NaBaP (P4/nmm)

This crystal was built from NaBaAs (P4/nmm) by replacing As by P.

Method
VASP relaxed the cell in r2SCAN, with PBE PAW potentials (Na_pv, P, Ba_sv_GW), a 520 eV cutoff, Gaussian smearing of 0.02 eV. That geometry also served for the hybrid HSE06 (VASP).

Computing times, on virtual CPUs of a shared Intel Xeon server
Method | k-points | One run
r2SCAN (VASP) | 5×5×3 | not given
SCAN (GPAW) | 5×5×3 | 1.8 min on 2 CPUs
B3PW91 (VASP) | 3×3×2 | not given
HSE06 (VASP) | 3×3×2 | not given
One run is the wall time to compute the 6-atom cell from scratch, at fixed geometry with those k-points, plus any analysis of its bands, orbitals and charges, which differs between methods.

The formation energy's elemental references include orthorhombic P. For the thermal conductivity, force constants were fitted to randomly displaced supercells, with k-meshes of their own, for the phonons' Boltzmann equation with three-phonon, four-phonon and isotope scattering. The crystal is perfect, ordered and at its 0 K volume, and conduction and scattering by electrons are left out. With r2SCAN or PBEsol, half of about 90 measured crystals came within a fifth and nine in ten within a factor of 2, not counting the softest and most anharmonic, for which no value is given. Heat that tunnels between modes is added, by Wigner's formula. Where no program gave Born charges under r2SCAN, PBEsol's were used, which in eleven tests changed a value by up to 4%. A learned potential lacks long-range dipole forces, and is typically 10 to 25% from DFT.

Properties
Property | r2SCAN | HSE06
Band gap (eV) | 0.77 | 1.13
Formation energy (eV/atom) | −0.958 | n/a
Volume per atom (Å³) | 28.38 | n/a
Mean lattice thermal conductivity at 300 K (W/(m K)) | 2.15 | n/a

In r2SCAN the gap is indirect; the valence edge is mainly P p; the conduction edge is mainly Ba d. Local-orbital LDA in the program SIESTA disagrees on the band gap, giving 0.30 eV. The hybrid B3PW91 in the program VASP disagrees on the band gap, giving 1.58 eV.

Stability
At 0 K, PBEsol in the program VASP finds no imaginary vibration at the zone centre.

Structure
The crystal is tetragonal, P4/nmm (No. 129, origin choice 1), with a = 4.672 Å, c = 7.800 Å. Its sites are Na 2a (0, 0, 0); P 2c (0, 1/2, 0.239); Ba 2c (1/2, 0, 0.341).